Relaxed structures: TiNbCN

The amount of Mn in TiNbCN was varied, by putting it in place of one Ti atom (next to 5 N) in cells of 36 and 24 atoms. In each cell the atoms and the lattice relaxed.

Mn substituting for Ti (next to 5 N) in TiNbCN (P-6m2), 11.1% Mn, spin-polarized, relaxed in r2SCAN:
{"group": "P-62m", "cell": {"a": 6.271, "c": 12.944}, "sites": [["C", "1b", 0, 0, 0.5], ["C", "2d", "1/3", "2/3", 0.5], ["C", "6i", 0, 0.6671, 0.3267], ["Mn", "1a", 0, 0, 0], ["N", "2e", 0, 0, 0.1597], ["N", "3f", 0, 0.6486, 0], ["N", "4h", "1/3", "2/3", 0.1595], ["Nb", "2e", 0, 0, 0.3292], ["Nb", "3g", 0, 0.6659, 0.5], ["Nb", "4h", "1/3", "2/3", 0.3263], ["Ti", "2c", "1/3", "2/3", 0], ["Ti", "6i", 0, 0.6678, 0.1603]]}

Mn substituting for Ti (next to 5 N) in TiNbCN (P-6m2), 11.1% Mn, spin-polarized, relaxed in PBEsol:
{"group": "P-62m", "cell": {"a": 6.235, "c": 12.802}, "sites": [["C", "1a", 0, 0, 0], ["C", "2c", "1/3", "2/3", 0], ["C", "6i", 0, 0.3328, 0.1737], ["Mn", "1b", 0, 0, 0.5], ["N", "2e", 0, 0, 0.342], ["N", "3g", 0, 0.3438, 0.5], ["N", "4h", "1/3", "2/3", 0.3407], ["Nb", "2e", 0, 0, 0.1711], ["Nb", "3f", 0, 0.3344, 0], ["Nb", "4h", "1/3", "2/3", 0.174], ["Ti", "2d", "1/3", "2/3", 0.5], ["Ti", "6i", 0, 0.3305, 0.341]]}

Mn substituting for Ti (next to 5 N) in TiNbCN (P-6m2), 16.7% Mn, spin-polarized, relaxed in r2SCAN:
24
Lattice="3.6249 0 0 -1.8124 3.1392 0 0 0 25.742" pbc="T T T"
Mn 1.812 1.046 1.898
N 0 2.093 1.898
N 1.812 1.046 3.894
Ti 0 2.093 3.905
Nb 1.812 1.046 6.086
C 0 2.093 6.064
C 1.812 1.046 8.308
Nb 0 2.093 8.302
Nb 1.812 1.046 10.536
C 0 2.093 10.548
N 1.812 1.046 12.705
Ti 0 2.093 12.704
Ti 1.812 1.046 14.769
N 0 2.093 14.769
N 1.812 1.046 16.834
Ti 0 2.093 16.835
Nb 1.812 1.046 19.003
C 0 2.093 18.991
C 1.812 1.046 21.231
Nb 0 2.093 21.237
Nb 1.812 1.046 23.453
C 0 2.093 23.475
N 1.812 1.046 25.645
Ti 0 2.093 25.634

Mn substituting for Ti (next to 5 N) in TiNbCN (P-6m2), 16.7% Mn, spin-polarized, relaxed in PBEsol:
24
Lattice="3.5989 0 0 -1.7994 3.1167 0 0 0 25.5214" pbc="T T T"
Mn 1.799 1.039 1.882
N 0 2.078 1.882
N 1.799 1.039 3.853
Ti 0 2.078 3.852
Nb 1.799 1.039 6.015
C 0 2.078 6.003
C 1.799 1.039 8.226
Nb 0 2.078 8.225
Nb 1.799 1.039 10.44
C 0 2.078 10.451
N 1.799 1.039 12.589
Ti 0 2.078 12.592
Ti 1.799 1.039 14.643
N 0 2.078 14.643
N 1.799 1.039 16.696
Ti 0 2.078 16.694
Nb 1.799 1.039 18.845
C 0 2.078 18.835
C 1.799 1.039 21.06
Nb 0 2.078 21.06
Nb 1.799 1.039 23.271
C 0 2.078 23.283
N 1.799 1.039 25.433
Ti 0 2.078 25.434
